Relaxed structures: AuSbS2

In AuSbS2, every Au atom was replaced by Cu or Ag. Each began in the structure of AuSbS2, and the atoms and the lattice relaxed within its symmetry.

AgSbS2 (R-3m), unstable to distortion according to a learned potential, relaxed in PBE (VASP):
{"group": "R-3m", "cell": {"a": 3.965, "c": 18.973}, "sites": [["Ag", "3a", 0, 0, 0], ["S", "6c", 0, 0, 0.2504], ["Sb", "3b", 0, 0, 0.5]]}

AgSbS2 (C2/m), held on the lattice of AuSbS2, relaxed in PBE (VASP):
{"group": "C2/m", "cell": {"a": 7.014, "b": 3.861, "c": 7.346, "beta": 117.85}, "sites": [["Ag", "2d", 0, 0.5, 0.5], ["S", "4i", 0.0518, 0, 0.759], ["Sb", "2b", 0, 0.5, 0]]}
